Hexagonal Mo4GeC2Sb from first principles

Mo4GeC2Sb was built from Nb4GeC2Sb (P-6m2) by replacing Nb by Mo.

Method
Our DFT code relaxed the cell in r2SCAN, with our DFT code's soft PAW datasets, plane waves to 500 eV, Gaussian smearing of 0.1 eV. That geometry also served for the hybrid HSE06 (our DFT code). A copy was also relaxed with PBEsol (our DFT code) and the machine-learned potential PET-OMAD-S.

Computing times, on virtual CPUs of a shared AMD EPYC server
Method | k-points | One run
r2SCAN (our DFT code) | 13×13×3 | 47 s on 1 CPU
PBEsol (our DFT code) | 13×13×3 | 25 s on 1 CPU
LAK (VASP) | 13×13×3 | not given
OFR2 (VASP) | 13×13×3 | not given
HSE06 (our DFT code) | 11×11×3 | 38 s on 6 CPUs
HSE03 (our DFT code) | 11×11×3 | 39 s on 6 CPUs
PET-OMAD-S | n/a | under 1 s on 1 CPU
One run is the wall time to compute the 8-atom cell from scratch, at fixed geometry with those k-points, plus any analysis of its bands, orbitals and charges, which differs between methods.

A machine-learned potential finds that this structure, once disturbed, distorts and gains at least 25 meV per atom. The formation energy's elemental references include diamond-cubic C. HSE06 tends to make a metal's bands too wide and its moments too large, so a GGA is often nearer to measurement. The density of states is a broadened average over interpolated bands, and can be 20% or more from the value at the Fermi level itself.

Structure
The crystal is hexagonal, P-6m2 (No. 187), with a = 3.208 Å, c = 12.604 Å. Its sites are C 2h (1/3, 2/3, 0.2419); Ge 1e (2/3, 1/3, 0); Mo 2i (2/3, 1/3, 0.3224), 2g (0, 0, 0.1511); Sb 1b (0, 0, 1/2).

Stability
At 0 K, PBEsol finds it unstable against strain.

Properties
Property | Method and value
Formation energy (eV/atom) | r2SCAN gives −0.016, PBEsol gives −0.085, PET-OMAD-S gives −0.076
Volume per atom (Å³) | r2SCAN gives 14.04, PBEsol gives 13.76, PET-OMAD-S gives 13.81
Density of states at E_F (states/eV per atom) | r2SCAN gives 0.52, HSE06 gives 0.40, PBEsol gives 0.54
Highest phonon at Γ (cm⁻¹) | PBEsol gives 615, PET-OMAD-S gives 618

It has no band gap in r2SCAN, and the states at the Fermi level are mainly Mo d. It has none in HSE06 or HSE03 either.